Relaxed structures: PtSSe

One point defect at a time was put into PtSSe: S vacancy; Se vacancy. The perfect cell has 36 atoms. Its lattice was held, and the atoms relaxed.

A neutral S vacancy in PtSSe (C2/m), 36-atom cell, relaxed in PBE+D3(BJ) (VASP):
35
Lattice="-2.7091 -5.5002 -5.1554 2.7091 -5.5002 5.1554 -11.5075 0 0.8214" pbc="T T T"
Pt -14.205 -5.505 -4.322
S -4.72 -5.52 -3.861
Se -7.78 -5.5 -3.204
Pt -4.211 -7.35 -2.381
Pt -4.262 -3.667 -2.384
Pt -9.976 -5.49 -1.951
Se -6.43 -7.352 -1.209
Se -6.505 -3.667 -1.156
S -3.762 -9.167 -0.963
S -3.772 -5.445 -0.866
S -3.772 -1.889 -0.866
Se -12.179 -9.167 -0.741
Se -12.179 -5.46 -0.683
Se -12.179 -1.873 -0.683
S -9.491 -7.335 -0.471
S -9.444 -3.667 -0.484
Pt -5.757 -9.167 0.383
Pt -5.779 -5.507 0.389
Pt -5.779 -1.826 0.389
Pt -11.496 -7.329 0.833
Pt -11.452 -3.667 0.887
S -2.01 -7.313 1.294
Se 0.676 -9.167 1.579
Se 0.669 -5.482 1.599
Se 0.669 -1.852 1.599
S -7.765 -9.167 1.711
S -7.769 -5.513 1.714
S -7.769 -1.82 1.714
Se -5.057 -3.667 1.949
Se -5.071 -7.334 1.951
Pt -1.502 -5.483 2.775
Pt -7.267 -7.344 3.205
Pt -7.27 -3.667 3.188
Se -3.721 -5.481 3.946
S -6.782 -5.499 4.684

A neutral Se vacancy in PtSSe (C2/m), 36-atom cell, relaxed in PBE+D3(BJ) (VASP):
35
Lattice="-2.7091 -5.5002 -5.1554 2.7091 -5.5002 5.1554 -11.5075 0 0.8214" pbc="T T T"
S -4.715 -5.5 -3.858
Se -7.758 -5.5 -3.188
Pt -4.236 -7.346 -2.364
Pt -4.236 -3.654 -2.364
Pt -9.969 -5.5 -1.96
Se -6.45 -7.418 -1.154
Se -6.45 -3.582 -1.154
S -3.761 -9.197 -0.874
S -3.787 -5.5 -0.888
S -3.761 -1.804 -0.874
Se -12.188 -9.149 -0.735
Se -12.189 -5.5 -0.737
Se -12.188 -1.851 -0.735
S -9.487 -7.345 -0.486
S -9.487 -3.655 -0.486
Pt -5.716 -9.224 0.411
Pt -5.823 -5.5 0.363
Pt -5.716 -1.776 0.411
Pt -11.488 -7.324 0.839
Pt -11.488 -3.677 0.839
S -2.002 -7.305 1.329
S -2.002 -3.695 1.329
Se 0.689 -9.174 1.579
Se 0.721 -5.5 1.565
Se 0.689 -1.826 1.579
S -7.737 -9.203 1.679
S -7.835 -5.5 1.701
S -7.737 -1.797 1.679
Se -5.088 -7.268 1.968
Se -5.088 -3.733 1.968
Pt -1.513 -5.5 2.835
Pt -7.288 -7.339 3.17
Pt -7.288 -3.661 3.17
S -6.788 -5.5 4.652
Pt -8.794 -5.5 5.973
